Computed properties of TlNaNiF4 (I4mm)

TlNaNiF4 was derived from KNaNiF4 (I4mm; itself made from K2NiF4 by substitution) by replacing K by Tl.

Method
We optimised the atoms and lattice with plane-wave PBEsol in GPAW, keeping the symmetry. We then ran PBE+U (VASP; U = 6.4 eV on Ni d) on the result. For comparison we relaxed it with the machine-learned potential SevenNet-0.

Computing times, on virtual CPUs of a shared server
Method | k-points | One run
PBEsol (GPAW) | 6×6×6 | 2.2 min on 6 CPUs
PBE+U (VASP) | 6×6×6 | not given
r2SCAN (VASP) | 6×6×6 | not given
SevenNet-0 | n/a | under 1 s on 1 CPU
One run is the wall time to compute the 7-atom cell from scratch, at fixed geometry with those k-points, plus any analysis of its bands, orbitals and charges, which differs between methods.

A machine-learned potential finds that this structure, once disturbed, distorts and gains at least 13 meV per atom. Spin-orbit coupling is left out of the properties listed below, though the crystal holds Tl. The spins were started parallel, and another order may lie lower.

Structure
{"space_group": "I4mm (No. 107)", "abc_angstrom": [3.984, 3.984, 12.81], "angles": [90, 90, 90], "sites": [["F", "4b", 0, 0.5, 0.4856], ["F", "2a", 0, 0, 0.8464], ["F", "2a", 0, 0, 0.159], ["Na", "2a", 0, 0, 0.369], ["Tl", "2a", 0, 0, 0.6533], ["Ni", "2a", 0, 0, 0.0011]]}

Ni has 6 F at 1.98 to 2.02 Å.

Stability
At 0 K, SevenNet-0 finds it unstable, with imaginary vibration at the zone centre (down to 33i cm⁻¹).

Properties
Property | Method and value
Band gap (eV) | PBEsol gives 0.61, PBE+U gives 3.61
Formation energy (eV/atom) | PBEsol gives −1.903
Spin moment per atom (μB) | PBEsol gives 0.29, PBE+U gives 0.29
Volume per atom (Å³) | PBEsol gives 14.52, SevenNet-0 gives 16.19
Harmonic-mean electron mass (m_e) | PBE+U gives 0.677
Harmonic-mean hole mass (m_e) | PBE+U gives 1.14

In PBEsol the valence edge is mainly Ni d; the conduction edge is mainly Ni d. In Quantum ESPRESSO, PBEsol gives a band gap of 0.46 eV.